Relaxed structures: LiAgB2C2

In LiAgB2C2, every Li atom was replaced by Na, Cu or In. Each began in the structure of LiAgB2C2, and the atoms and the lattice relaxed within its symmetry.

InAgB2C2 (P-3m1), unstable to distortion according to a learned potential, relaxed in PBEsol (GPAW):
{"group": "P-3m1", "cell": {"a": 2.811, "c": 9.597}, "sites": [["Ag", "1a", 0, 0, 0], ["B", "2d", "1/3", "2/3", 0.2215], ["C", "2d", "1/3", "2/3", 0.777], ["In", "1b", 0, 0, 0.5]]}

InAgB2C2 (P-3m1), held on the lattice of LiAgB2C2, relaxed in PBEsol (GPAW):
{"group": "P-3m1", "cell": {"a": 2.773, "c": 7.798}, "sites": [["Ag", "1a", 0, 0, 0], ["B", "2d", "1/3", "2/3", 0.233], ["C", "2d", "1/3", "2/3", 0.7645], ["In", "1b", 0, 0, 0.5]]}
